Computed properties of Na3ZrF8 (Cmcm)

The starting structure is that of Na3TiF8 (Cmcm), with Ti replaced by Zr.

PBE: plane-wave DFT (GPAW), gave the structure
SevenNet-l3i5+D3(BJ): machine-learned potential, relaxed for itself

Computing times, on virtual CPUs of a shared server
Method | k-points | One run
PBE (GPAW) | 3×3×3 | 3.7 min on 4 CPUs
mBJ (VASP) | 3×3×3 | not given
SevenNet-l3i5+D3(BJ) | n/a | 1.8 s on 1 CPU
One run is the wall time to compute the 24-atom cell from scratch, at fixed geometry with those k-points, plus any analysis of its bands, orbitals and charges, which differs between methods.

Orthorhombic, Cmcm (No. 63), with a = 7.538 Å, b = 14.461 Å, c = 7.119 Å
F 8g (0.197, 0.4482, 1/4), 8g (0.190, 0.2556, 1/4), 8f (0, 0.6363, 0.034), 8f (0, 0.0559, 0.089)
Na 4c (0, 0.0839, 3/4), 8g (0.272, 0.1059, 1/4)
Zr 4c (0, 0.3521, 1/4)

Na has 6 F at 2.25 to 2.46 Å; Zr has 6 F at 2.00 to 2.03 Å.

Formation energy (eV/atom): PBE gives −2.942, SevenNet-l3i5+D3(BJ) gives −2.990
Volume per atom (Å³): PBE gives 16.17, SevenNet-l3i5+D3(BJ) gives 15.64
Bulk modulus (GPa): SevenNet-l3i5+D3(BJ) gives 30

It has no band gap in PBE.

At 0 K, SevenNet-l3i5+D3(BJ) finds no imaginary vibration at the zone centre.